Monoclinic VPtS4 from first principles

The starting structure is that of PtSe2 (P-3m1), with Se replaced by S and half of the Pt replaced by V in one ordered arrangement.

The geometry is from PBE+D3(BJ) (GPAW, 550 eV cutoff) under symmetry constraints.

Computing times, on virtual CPUs of a shared server
Method | k-points | One run
PBE+D3(BJ) (GPAW) | 8×12×7 | 5.7 min on 8 CPUs
r2SCAN+rVV10 (VASP) | 8×12×7 | not given
One run is the wall time to compute the 6-atom cell from scratch, at fixed geometry with those k-points, plus any analysis of its bands, orbitals and charges, which differs between methods.

A machine-learned potential finds that this structure, once disturbed, distorts and gains at least 23 meV per atom. The density of states is a broadened average over interpolated bands, and can be 20% or more from the value at the Fermi level itself. The formation energy's elemental references include the S8 molecule. Bulk VPtS4 was computed with parallel spins. At its relaxed geometry under PBE+D3(BJ), one antiparallel start ends about 30 meV per magnetic atom higher, and no other order was tried.

The crystal is monoclinic (P2/m). Its primitive cell in extended XYZ format, in Å:
6
Lattice="5.1067 0 0.0043 0 3.4105 0 0.0031 0 5.9905" pbc="T T T"
S 1.317 1.705 4.964
S 3.765 0 3.991
S 1.345 0 2.004
S 3.793 1.705 1.031
V 0.002 1.705 2.995
Pt 0 0 0

Property | PBE+D3(BJ)
Formation energy (eV/atom) | −0.609
Spin moment per atom (μB) | 0.18
Volume per atom (Å³) | 17.39
Density of states at E_F (states/eV per atom) | 0.41

It has no band gap in PBE+D3(BJ), and the states at the Fermi level are mainly V d and S p.